Relaxed structures: Te

In strained Te, one Te atom in 27 was replaced by As, I or Bi. All runs used one cell of 27 atoms, in which the atoms and the lattice normal to the strained plane relaxed.

Te (P3121), under +1.2% of biaxial strain in the (0001) plane, relaxed in PBE+D3(BJ) (VASP):
{"group": "P3_121", "cell": {"a": 4.367, "c": 5.945}, "sites": [["Te", "3b", 0, 0.7217, "1/6"]]}

As substituting for Te in Te (P3121), under +1.2% of biaxial strain in the (0001) plane, 1 in 27, relaxed in PBE+D3(BJ) (VASP):
27
Lattice="6.6127 3.8178 -5.918 -6.4879 3.8177 -5.7779 -0.0623 7.5276 5.7779" pbc="T T T"
As -0.521 8.706 -9.754
Te -0.567 6.687 -7.951
Te 1.288 7.63 -5.87
Te -0.875 11.386 -5.86
Te -0.856 3.816 -5.834
Te -3.034 7.607 -5.834
Te 3.647 3.914 -5.746
Te -5.362 3.918 -5.64
Te 3.803 8.637 -3.976
Te 1.622 12.413 -3.976
Te -2.735 4.839 -3.897
Te 1.644 4.85 -3.911
Te -4.939 8.613 -3.902
Te -0.552 8.652 -3.902
Te -2.74 12.4 -3.916
Te -5.13 6.41 -2.066
Te 3.768 6.48 -2.066
Te -2.789 2.717 -1.953
Te 1.562 2.697 -1.979
Te -0.619 6.489 -1.986
Te -2.794 10.261 -1.978
Te 1.643 10.318 -2.002
Te -0.925 3.771 0.031
Te -3.186 7.53 -0.033
Te 1.261 7.575 -0.049
Te -0.646 8.598 1.867
Te -0.681 6.493 3.836

I substituting for Te in Te (P3121), under +1.2% of biaxial strain in the (0001) plane, 1 in 27, relaxed in PBE+D3(BJ) (VASP):
27
Lattice="6.5612 3.7881 -6.0301 -6.5393 3.7881 -6.006 -0.0109 7.5572 6.006" pbc="T T T"
I -0.465 8.411 -10.031
Te -0.608 6.298 -7.766
Te -0.973 3.817 -5.96
Te 1.217 7.537 -6
Te -3.149 7.579 -6.019
Te -0.982 11.381 -6.046
Te -2.781 12.46 -4.052
Te 1.559 4.84 -4.012
Te -2.835 4.865 -3.975
Te -4.957 8.642 -4.015
Te -0.617 8.624 -3.984
Te 3.755 8.64 -4.025
Te 1.574 12.418 -4.025
Te -2.805 10.323 -2.066
Te 1.575 2.743 -2.008
Te -2.801 2.767 -1.981
Te -0.618 6.514 -1.988
Te -4.944 6.575 -1.961
Te 3.727 6.564 -2.016
Te 1.529 10.317 -2.038
Te -5.135 11.248 -0.261
Te 3.332 11.353 -0.06
Te -0.994 3.838 -0.005
Te -3.146 7.618 0.017
Te 1.221 7.576 -0.033
Te -0.607 8.63 1.963
Te -0.582 6.499 3.979

Bi substituting for Te in Te (P3121), under +1.2% of biaxial strain in the (0001) plane, 1 in 27, relaxed in PBE+D3(BJ) (VASP):
27
Lattice="6.6062 3.8141 -5.9866 -6.4945 3.8139 -5.8627 -0.0557 7.5314 5.8627" pbc="T T T"
Bi -0.591 8.803 -9.881
Te -0.57 6.537 -7.931
Te 1.275 7.605 -5.951
Te -0.886 11.382 -5.953
Te -3.036 7.576 -5.91
Te -5.246 3.837 -5.845
Te 3.543 3.854 -5.849
Te -2.723 4.801 -3.955
Te -4.916 8.629 -3.97
Te -0.575 8.654 -3.991
Te 3.746 8.725 -4.019
Te -2.722 12.365 -3.958
Te 1.607 12.431 -4.019
Te 1.61 4.833 -3.943
Te -5.035 6.465 -2.064
Te 3.701 6.561 -2.07
Te 1.578 10.286 -2.105
Te -2.789 2.72 -1.961
Te 1.582 2.678 -2.004
Te -0.621 6.533 -2.02
Te -2.719 10.214 -2.032
Te -0.964 3.868 0.019
Te 1.222 7.596 -0.031
Te -0.917 11.254 -0.019
Te -3.128 7.569 0.054
Te -0.638 8.618 1.94
Te -0.655 6.491 3.9
